Relaxed structures: CaCu2Zn3

In CaCu2Zn3, every Zn atom was replaced by Al, Ga or Au. Each began in the structure of CaCu2Zn3, and the atoms and the lattice relaxed within its symmetry.

CaCu2Zn3 (P6/mmm), relaxed in r2SCAN (our DFT code):
{"group": "P6/mmm", "cell": {"a": 5.224, "c": 4.08}, "sites": [["Ca", "1a", 0, 0, 0], ["Cu", "2c", "1/3", "2/3", 0], ["Zn", "3g", 0, 0.5, 0.5]]}

CaCu2Zn3 (P6/mmm), relaxed in PBEsol (our DFT code):
{"group": "P6/mmm", "cell": {"a": 5.187, "c": 4.063}, "sites": [["Ca", "1a", 0, 0, 0], ["Cu", "2c", "1/3", "2/3", 0], ["Zn", "3g", 0, 0.5, 0.5]]}

CaCu2Zn3 (P6/mmm), relaxed in GAM (VASP):
{"group": "P6/mmm", "cell": {"a": 5.337, "c": 4.316}, "sites": [["Ca", "1a", 0, 0, 0], ["Cu", "2c", "1/3", "2/3", 0], ["Zn", "3g", 0, 0.5, 0.5]]}

CaCu2Zn3 (P6/mmm), relaxed in r2SCAN+SOC (our DFT code):
{"group": "P6/mmm", "cell": {"a": 5.226, "c": 4.075}, "sites": [["Ca", "1a", 0, 0, 0], ["Cu", "2c", "1/3", "2/3", 0], ["Zn", "3g", 0, 0.5, 0.5]]}

CaCu2Zn3 (P6/mmm), relaxed in vdW-DF2 (SIESTA):
{"group": "P6/mmm", "cell": {"a": 5.394, "c": 4.273}, "sites": [["Ca", "1a", 0, 0, 0], ["Cu", "2c", "1/3", "2/3", 0], ["Zn", "3g", 0, 0.5, 0.5]]}

CaCu2Al3 (P6/mmm), relaxed in GAM (VASP):
{"group": "P6/mmm", "cell": {"a": 5.295, "c": 4.152}, "sites": [["Al", "3g", 0, 0.5, 0.5], ["Ca", "1a", 0, 0, 0], ["Cu", "2c", "1/3", "2/3", 0]]}

CaCu2Al3 (P6/mmm), relaxed in r2SCAN+SOC (our DFT code):
{"group": "P6/mmm", "cell": {"a": 5.38, "c": 4.053}, "sites": [["Al", "3g", 0, 0.5, 0.5], ["Ca", "1a", 0, 0, 0], ["Cu", "2c", "1/3", "2/3", 0]]}

CaCu2Al3 (P6/mmm), relaxed in vdW-DF2 (SIESTA):
{"group": "P6/mmm", "cell": {"a": 5.509, "c": 4.198}, "sites": [["Al", "3g", 0, 0.5, 0.5], ["Ca", "1a", 0, 0, 0], ["Cu", "2c", "1/3", "2/3", 0]]}

CaCu2Ga3 (P6/mmm), relaxed in GAM (VASP):
{"group": "P6/mmm", "cell": {"a": 5.365, "c": 4.221}, "sites": [["Ca", "1a", 0, 0, 0], ["Cu", "2c", "1/3", "2/3", 0], ["Ga", "3g", 0, 0.5, 0.5]]}

CaCu2Ga3 (P6/mmm), relaxed in r2SCAN+SOC (our DFT code):
{"group": "P6/mmm", "cell": {"a": 5.324, "c": 4.042}, "sites": [["Ca", "1a", 0, 0, 0], ["Cu", "2c", "1/3", "2/3", 0], ["Ga", "3g", 0, 0.5, 0.5]]}

CaCu2Ga3 (P6/mmm), relaxed in vdW-DF2 (SIESTA):
{"group": "P6/mmm", "cell": {"a": 5.6, "c": 4.26}, "sites": [["Ca", "1a", 0, 0, 0], ["Cu", "2c", "1/3", "2/3", 0], ["Ga", "3g", 0, 0.5, 0.5]]}

CaCu2Au3 (P6/mmm), relaxed in PBEsol (our DFT code):
{"group": "P6/mmm", "cell": {"a": 5.477, "c": 4.155}, "sites": [["Au", "3g", 0, 0.5, 0.5], ["Ca", "1a", 0, 0, 0], ["Cu", "2c", "1/3", "2/3", 0]]}

CaCu2Au3 (P6/mmm), relaxed in GAM (VASP):
{"group": "P6/mmm", "cell": {"a": 5.691, "c": 4.352}, "sites": [["Au", "3g", 0, 0.5, 0.5], ["Ca", "1a", 0, 0, 0], ["Cu", "2c", "1/3", "2/3", 0]]}

CaCu2Au3 (P6/mmm), relaxed in r2SCAN+SOC (our DFT code):
{"group": "P6/mmm", "cell": {"a": 5.519, "c": 4.147}, "sites": [["Au", "3g", 0, 0.5, 0.5], ["Ca", "1a", 0, 0, 0], ["Cu", "2c", "1/3", "2/3", 0]]}

CaCu2Au3 (P6/mmm), relaxed in vdW-DF2 (SIESTA):
{"group": "P6/mmm", "cell": {"a": 5.819, "c": 4.339}, "sites": [["Au", "3g", 0, 0.5, 0.5], ["Ca", "1a", 0, 0, 0], ["Cu", "2c", "1/3", "2/3", 0]]}

CaCu2Au3 (P6/mmm), held on the lattice of CaCu2Zn3, relaxed in r2SCAN (our DFT code):
{"group": "P6/mmm", "cell": {"a": 5.224, "c": 4.08}, "sites": [["Au", "3g", 0, 0.5, 0.5], ["Ca", "1a", 0, 0, 0], ["Cu", "2c", "1/3", "2/3", 0]]}

CaCu2Au3 (P6/mmm), held on the lattice of CaCu2Zn3, relaxed in PBEsol (our DFT code):
{"group": "P6/mmm", "cell": {"a": 5.187, "c": 4.063}, "sites": [["Au", "3g", 0, 0.5, 0.5], ["Ca", "1a", 0, 0, 0], ["Cu", "2c", "1/3", "2/3", 0]]}

CaCu2Au3 (P6/mmm), held on the lattice of CaCu2Zn3, relaxed in GAM (VASP):
{"group": "P6/mmm", "cell": {"a": 5.337, "c": 4.316}, "sites": [["Au", "3g", 0, 0.5, 0.5], ["Ca", "1a", 0, 0, 0], ["Cu", "2c", "1/3", "2/3", 0]]}

CaCu2Au3 (P6/mmm), held on the lattice of CaCu2Zn3, relaxed in r2SCAN+SOC (our DFT code):
{"group": "P6/mmm", "cell": {"a": 5.226, "c": 4.075}, "sites": [["Au", "3g", 0, 0.5, 0.5], ["Ca", "1a", 0, 0, 0], ["Cu", "2c", "1/3", "2/3", 0]]}

CaCu2Au3 (P6/mmm), held on the lattice of CaCu2Zn3, relaxed in vdW-DF2 (SIESTA):
{"group": "P6/mmm", "cell": {"a": 5.394, "c": 4.272}, "sites": [["Au", "3g", 0, 0.5, 0.5], ["Ca", "1a", 0, 0, 0], ["Cu", "2c", "1/3", "2/3", 0]]}
